Computed properties of TiMo3Te8 (P-6m2)

This crystal was derived from WMo3Te8 (P-6m2; itself made from MoTe2 by substitution) by replacing W by Ti.

How was it computed?
We optimised the atoms and lattice with plane-wave rev-vdW-DF2 in VASP, keeping the symmetry.

Computing times, on virtual CPUs of a shared server
Method | k-points | One run
rev-vdW-DF2 (VASP) | 10×10×1 | 4 min on 12 CPUs
One run is the wall time to compute the 12-atom cell from scratch, at fixed geometry with those k-points, plus any analysis of its bands, orbitals and charges, which differs between methods.

The density of states is a broadened average over interpolated bands, and can be 20% or more from the value at the Fermi level itself.

Where are the atoms?
{"space_group": "P-6m2 (No. 187)", "abc_angstrom": [3.572, 3.572, 27.905], "angles": [90, 90, 120], "sites": [["Mo", "2i", 0.6667, 0.3333, 0.2502], ["Mo", "1d", 0.3333, 0.6667, 0.5], ["Te", "2i", 0.6667, 0.3333, 0.4355], ["Te", "2h", 0.3333, 0.6667, 0.1856], ["Te", "2h", 0.3333, 0.6667, 0.3147], ["Te", "2i", 0.6667, 0.3333, 0.0657], ["Ti", "1c", 0.3333, 0.6667, 0]]}

What does the calculation predict?
Property | rev-vdW-DF2
Formation energy (eV/atom) | −0.334
Volume per atom (Å³) | 25.70
Density of states within 0.4 eV of E_F (states/eV per atom) | 0.30

It has no band gap in rev-vdW-DF2, and the states at the Fermi level are mainly Ti d and Te p.